Crystal record: HgB2GeO6 (R-3)

This crystal was built from CdB2GeO6 (R-3) by replacing Cd by Hg.

r2SCAN: meta-GGA DFT (VASP), gave the structure
HSE06: hybrid DFT (VASP), at the r2SCAN geometry
PBEsol: plane-wave DFT (Quantum ESPRESSO), relaxed for itself

Computing times, on virtual CPUs of a shared Intel Xeon server
Method | k-points | One run
r2SCAN (VASP) | 8×8×8 | not given
r2SCAN (GPAW) | 8×8×8 | 14 min on 8 CPUs
PBEsol (Quantum ESPRESSO) | 8×8×8 | not given
mBJ (VASP) | 8×8×8 | not given
HSE06 (VASP) | 5×5×5 | not given
HSE06+BSE (VASP) | 6×6×6 | not given
One run is the wall time to compute the 10-atom cell from scratch, at fixed geometry with those k-points, plus any analysis of its bands, orbitals and charges, which differs between methods. The time of a method with +BSE in its name includes its semilocal bands and screening, but not the run whose gap it borrows.

Spin-orbit coupling is left out of the properties listed below, though the crystal holds Hg.

Property | Method and value
Band gap (eV) | r2SCAN gives 2.69, HSE06 gives 3.91, PBEsol gives 2.14
Formation energy (eV/atom) | r2SCAN gives −1.924, PBEsol gives −1.808
Volume per atom (Å³) | r2SCAN gives 10.09, PBEsol gives 10.07
Harmonic-mean electron mass (m_e) | r2SCAN gives 0.483, PBEsol gives 0.461
Harmonic-mean hole mass (m_e) | r2SCAN gives 1.71, PBEsol gives 1.71

In r2SCAN the gap is indirect; the valence edge is mainly O p; the conduction edge is mainly Hg s and O s. Excitons were added by the Bethe-Salpeter equation (HSE06+BSE, in VASP), on r2SCAN bands moved rigidly to the gap of HSE06. The equation's k-mesh and limited bands can put its refractive index 5% off, or 10% near the absorption edge. HSE06's gap is often 1 to 3 eV too narrow in a wide-gap crystal, and about 1 eV in a thin film, which puts the excitons too low by as much, and an index up to 15% too high. In HSE06+BSE, the mean refractive index at 589 nm is 2.00.

At 0 K, the machine-learned potential MACE-MPA-0 finds no imaginary vibration in a supercell of 80 atoms.

The crystal is trigonal (R-3). Its primitive cell in POSCAR format:
HgB2GeO6
1.0
2.3718 1.3694 5.1796
-2.3718 1.3694 5.1796
0 -2.7388 5.1796
B O Ge Hg
2 6 1 1
Direct
0.7658 0.7658 0.7658
0.2342 0.2342 0.2342
0.5011 0.7121 0.0748
0.4989 0.2879 0.9252
0.7121 0.0748 0.5011
0.2879 0.9252 0.4989
0.0748 0.5011 0.7121
0.9252 0.4989 0.2879
0.5 0.5 0.5
0 0 0

Hg has 6 O at 2.39 Å; Ge has 6 O at 1.89 Å; B has 3 O at 1.38 Å.